Relaxed structures: Ti2In5

In Ti2In5, one Ti atom in 8 was replaced by Ag or Sn. All runs used one cell of 28 atoms, in which the atoms and the lattice relaxed.

Ag substituting for Ti in Ti2In5 (P4/mbm), 1 in 8, relaxed in r2SCAN:
{"group": "Amm2", "cell": {"a": 6.038, "b": 14.23, "c": 14.094}, "sites": [["Ag", "2a", 0, 0, 0.6831], ["In", "4c", 0.2484, 0, 0.9969], ["In", "4c", 0.2523, 0, 0.5022], ["In", "8f", 0.2494, 0.1768, 0.3862], ["In", "8f", 0.2495, 0.1133, 0.1776], ["In", "8f", 0.2525, 0.1173, 0.8203], ["In", "8f", 0.2531, 0.1812, 0.6159], ["Ti", "2a", 0, 0, 0.3227], ["Ti", "2b", 0.5, 0, 0.3183], ["Ti", "2b", 0.5, 0, 0.6805], ["Ti", "4d", 0, 0.1803, 0.9992], ["Ti", "4e", 0.5, 0.1783, 0.9993]]}

Ag substituting for Ti in Ti2In5 (P4/mbm), 1 in 8, relaxed in PBEsol:
{"group": "Amm2", "cell": {"a": 5.985, "b": 14.098, "c": 13.975}, "sites": [["Ag", "2a", 0, 0, 0.6829], ["In", "4c", 0.2484, 0, 0.997], ["In", "4c", 0.252, 0, 0.5022], ["In", "8f", 0.2494, 0.177, 0.386], ["In", "8f", 0.2496, 0.1135, 0.1776], ["In", "8f", 0.2523, 0.1173, 0.8203], ["In", "8f", 0.2528, 0.1809, 0.6159], ["Ti", "2a", 0, 0, 0.3226], ["Ti", "2b", 0.5, 0, 0.3185], ["Ti", "2b", 0.5, 0, 0.6805], ["Ti", "4d", 0, 0.18, 0.9994], ["Ti", "4e", 0.5, 0.1782, 0.9994]]}

Sn substituting for Ti in Ti2In5 (P4/mbm), 1 in 8, relaxed in r2SCAN:
{"group": "Amm2", "cell": {"a": 5.986, "b": 14.527, "c": 14.169}, "sites": [["In", "4c", 0.2494, 0, 0.9936], ["In", "4c", 0.2547, 0, 0.5007], ["In", "8f", 0.2494, 0.111, 0.1766], ["In", "8f", 0.2502, 0.1741, 0.3872], ["In", "8f", 0.2544, 0.1859, 0.6137], ["In", "8f", 0.2565, 0.1277, 0.8231], ["Sn", "2a", 0, 0, 0.6896], ["Ti", "2a", 0, 0, 0.3249], ["Ti", "2b", 0.5, 0, 0.3173], ["Ti", "2b", 0.5, 0, 0.6809], ["Ti", "4d", 0, 0.1782, 0.9982], ["Ti", "4e", 0.5, 0.1767, 0]]}

Sn substituting for Ti in Ti2In5 (P4/mbm), 1 in 8, relaxed in PBEsol:
{"group": "Amm2", "cell": {"a": 5.936, "b": 14.374, "c": 14.062}, "sites": [["In", "4c", 0.2493, 0, 0.994], ["In", "4c", 0.2546, 0, 0.5001], ["In", "8f", 0.2495, 0.1113, 0.1766], ["In", "8f", 0.2502, 0.1743, 0.3869], ["In", "8f", 0.254, 0.1853, 0.6137], ["In", "8f", 0.2564, 0.1273, 0.8235], ["Sn", "2a", 0, 0, 0.6893], ["Ti", "2a", 0, 0, 0.3245], ["Ti", "2b", 0.5, 0, 0.3171], ["Ti", "2b", 0.5, 0, 0.6807], ["Ti", "4d", 0, 0.1783, 0.9984], ["Ti", "4e", 0.5, 0.1768, 0.0003]]}
